Relaxed structures: ZnS

In ZnS, every S atom was replaced by O, Se or Te. Each began in the structure of ZnS, and the atoms and the lattice relaxed within its symmetry.

ZnO (P63mc), relaxed in PBE (VASP):
{"group": "P6_3mc", "cell": {"a": 3.276, "c": 21.349}, "sites": [["O", "2a", 0, 0, 0.4061], ["O", "2b", "1/3", "2/3", 0.1562], ["O", "2b", "1/3", "2/3", 0.5312], ["O", "2b", "1/3", "2/3", 0.781], ["Zn", "2a", 0, 0, 0.0001], ["Zn", "2b", "1/3", "2/3", 0.25], ["Zn", "2b", "1/3", "2/3", 0.6252], ["Zn", "2b", "1/3", "2/3", 0.875]]}
